Relaxed structures: CsMg3CdAs3

In CsMg3CdAs3, every As atom was replaced by P, Sb or Bi. Each began in the structure of CsMg3CdAs3, and the atoms and the lattice relaxed within its symmetry.

CsMg3CdAs3 (Pmm2), relaxed in PBEsol (VASP):
{"group": "Pmm2", "cell": {"a": 4.442, "b": 4.473, "c": 10.665}, "sites": [["As", "1a", 0, 0, 0.4925], ["As", "1d", 0.5, 0.5, 0.2102], ["As", "1d", 0.5, 0.5, 0.7925], ["Cd", "1b", 0, 0.5, 0.6563], ["Cs", "1a", 0, 0, 0.9987], ["Mg", "1b", 0, 0.5, 0.3392], ["Mg", "1c", 0.5, 0, 0.3377], ["Mg", "1c", 0.5, 0, 0.6567]]}

CsMg3CdAs3 (Pmm2), relaxed in r2SCAN+D3(BJ) (VASP):
{"group": "Pmm2", "cell": {"a": 4.439, "b": 4.459, "c": 10.71}, "sites": [["As", "1a", 0, 0, 0.4914], ["As", "1d", 0.5, 0.5, 0.2148], ["As", "1d", 0.5, 0.5, 0.789], ["Cd", "1b", 0, 0.5, 0.655], ["Cs", "1a", 0, 0, 0.9993], ["Mg", "1b", 0, 0.5, 0.34], ["Mg", "1c", 0.5, 0, 0.3391], ["Mg", "1c", 0.5, 0, 0.6551]]}

CsMg3CdP3 (Pmm2), relaxed in r2SCAN+D3(BJ) (VASP):
{"group": "Pmm2", "cell": {"a": 4.338, "b": 4.36, "c": 10.467}, "sites": [["Cd", "1b", 0, 0.5, 0.6535], ["Cs", "1a", 0, 0, 0.999], ["Mg", "1b", 0, 0.5, 0.3418], ["Mg", "1c", 0.5, 0, 0.3405], ["Mg", "1c", 0.5, 0, 0.6536], ["P", "1a", 0, 0, 0.4913], ["P", "1d", 0.5, 0.5, 0.2223], ["P", "1d", 0.5, 0.5, 0.7818]]}

CsMg3CdSb3 (Pmm2), relaxed in PBEsol (VASP):
{"group": "Pmm2", "cell": {"a": 4.679, "b": 4.71, "c": 11.33}, "sites": [["Cd", "1b", 0, 0.5, 0.6596], ["Cs", "1a", 0, 0, 0.9987], ["Mg", "1b", 0, 0.5, 0.3365], ["Mg", "1c", 0.5, 0, 0.336], ["Mg", "1c", 0.5, 0, 0.6588], ["Sb", "1a", 0, 0, 0.4951], ["Sb", "1d", 0.5, 0.5, 0.1981], ["Sb", "1d", 0.5, 0.5, 0.8011]]}

CsMg3CdSb3 (Pmm2), relaxed in r2SCAN+D3(BJ) (VASP):
{"group": "Pmm2", "cell": {"a": 4.684, "b": 4.709, "c": 11.413}, "sites": [["Cd", "1b", 0, 0.5, 0.658], ["Cs", "1a", 0, 0, 0.9993], ["Mg", "1b", 0, 0.5, 0.3378], ["Mg", "1c", 0.5, 0, 0.3375], ["Mg", "1c", 0.5, 0, 0.657], ["Sb", "1a", 0, 0, 0.494], ["Sb", "1d", 0.5, 0.5, 0.2029], ["Sb", "1d", 0.5, 0.5, 0.7972]]}

CsMg3CdBi3 (Pmm2), relaxed in PBEsol (VASP):
{"group": "Pmm2", "cell": {"a": 4.773, "b": 4.794, "c": 11.458}, "sites": [["Bi", "1a", 0, 0, 0.4947], ["Bi", "1d", 0.5, 0.5, 0.1908], ["Bi", "1d", 0.5, 0.5, 0.8085], ["Cd", "1b", 0, 0.5, 0.6625], ["Cs", "1a", 0, 0, 0.9988], ["Mg", "1b", 0, 0.5, 0.3339], ["Mg", "1c", 0.5, 0, 0.3338], ["Mg", "1c", 0.5, 0, 0.6607]]}

CsMg3CdBi3 (Pmm2), relaxed in r2SCAN+D3(BJ) (VASP):
{"group": "Pmm2", "cell": {"a": 4.776, "b": 4.792, "c": 11.565}, "sites": [["Bi", "1a", 0, 0, 0.494], ["Bi", "1d", 0.5, 0.5, 0.1946], ["Bi", "1d", 0.5, 0.5, 0.8054], ["Cd", "1b", 0, 0.5, 0.661], ["Cs", "1a", 0, 0, 0.9994], ["Mg", "1b", 0, 0.5, 0.3352], ["Mg", "1c", 0.5, 0, 0.3353], ["Mg", "1c", 0.5, 0, 0.659]]}

CsMg3CdP3 (Pmm2), held on the lattice of CsMg3CdAs3, relaxed in r2SCAN (VASP):
{"group": "Pmm2", "cell": {"a": 4.47, "b": 4.491, "c": 10.854}, "sites": [["Cd", "1b", 0, 0.5, 0.6491], ["Cs", "1a", 0, 0, 0.9996], ["Mg", "1b", 0, 0.5, 0.3466], ["Mg", "1c", 0.5, 0, 0.3448], ["Mg", "1c", 0.5, 0, 0.6488], ["P", "1a", 0, 0, 0.4914], ["P", "1d", 0.5, 0.5, 0.2346], ["P", "1d", 0.5, 0.5, 0.7689]]}

CsMg3CdP3 (Pmm2), held on the lattice of CsMg3CdAs3, relaxed in PBEsol (VASP):
{"group": "Pmm2", "cell": {"a": 4.442, "b": 4.473, "c": 10.665}, "sites": [["Cd", "1b", 0, 0.5, 0.651], ["Cs", "1a", 0, 0, 0.9991], ["Mg", "1b", 0, 0.5, 0.3451], ["Mg", "1c", 0.5, 0, 0.3426], ["Mg", "1c", 0.5, 0, 0.651], ["P", "1a", 0, 0, 0.4924], ["P", "1d", 0.5, 0.5, 0.228], ["P", "1d", 0.5, 0.5, 0.7747]]}

CsMg3CdP3 (Pmm2), held on the lattice of CsMg3CdAs3, relaxed in r2SCAN+D3(BJ) (VASP):
{"group": "Pmm2", "cell": {"a": 4.439, "b": 4.459, "c": 10.71}, "sites": [["Cd", "1b", 0, 0.5, 0.6503], ["Cs", "1a", 0, 0, 0.9993], ["Mg", "1b", 0, 0.5, 0.3453], ["Mg", "1c", 0.5, 0, 0.3436], ["Mg", "1c", 0.5, 0, 0.6502], ["P", "1a", 0, 0, 0.4914], ["P", "1d", 0.5, 0.5, 0.2313], ["P", "1d", 0.5, 0.5, 0.7724]]}
